Relaxed structures: Cu2NF

Biaxial strain was applied to Cu2NF in the (001) plane. Positive strain is tensile. The atoms and the rest of the lattice relaxed, so that the only stress is the imposed one.

Cu2NF (P-4m2), -0.8% biaxial strain in the (001) plane, relaxed in PBE (VASP):
{"group": "P-4m2", "cell": {"a": 2.918, "c": 5.635}, "sites": [["Cu", "2g", 0, 0.5, 0.711], ["F", "1b", 0.5, 0.5, 0], ["N", "1c", 0.5, 0.5, 0.5]]}

Cu2NF (P-4m2), -1.6% biaxial strain in the (001) plane, relaxed in PBE (VASP):
{"group": "P-4m2", "cell": {"a": 2.894, "c": 5.668}, "sites": [["Cu", "2g", 0, 0.5, 0.7116], ["F", "1b", 0.5, 0.5, 0], ["N", "1c", 0.5, 0.5, 0.5]]}

Cu2NF (P-4m2), -2.4% biaxial strain in the (001) plane, relaxed in PBE (VASP):
{"group": "P-4m2", "cell": {"a": 2.871, "c": 5.702}, "sites": [["Cu", "2g", 0, 0.5, 0.7122], ["F", "1b", 0.5, 0.5, 0], ["N", "1c", 0.5, 0.5, 0.5]]}

Cu2NF (P-4m2), -2.4% biaxial strain in the (001) plane, other dimensions held, relaxed in PBE (VASP):
{"group": "P-4m2", "cell": {"a": 2.871, "c": 5.603}, "sites": [["Cu", "2g", 0, 0.5, 0.7134], ["F", "1b", 0.5, 0.5, 0], ["N", "1c", 0.5, 0.5, 0.5]]}
